Relaxed structures: Ge3Si3N8

In Ge3Si3N8, one N atom in 16 (next to 3 Ge) was replaced by C, O or S. All runs used one cell of 28 atoms, in which the atoms and the lattice relaxed.

O substituting for N (next to 3 Ge) in Ge3Si3N8 (P-6), 1 in 16, spin-polarized, relaxed in PBEsol (VASP):
{"group": "P-6", "cell": {"a": 7.898, "c": 5.994}, "sites": [["Ge", "3j", 0.2792, 0.1099, 0], ["Ge", "3k", 0.2669, 0.1048, 0.5], ["N", "1b", 0, 0, 0.5], ["N", "2h", "1/3", "2/3", 0.2505], ["N", "3j", 0.0116, 0.6345, 0], ["N", "3k", 0.015, 0.6431, 0.5], ["N", "6l", 0.3546, 0.0366, 0.2534], ["O", "1a", 0, 0, 0], ["Si", "6l", 0.0814, 0.5721, 0.2512]]}
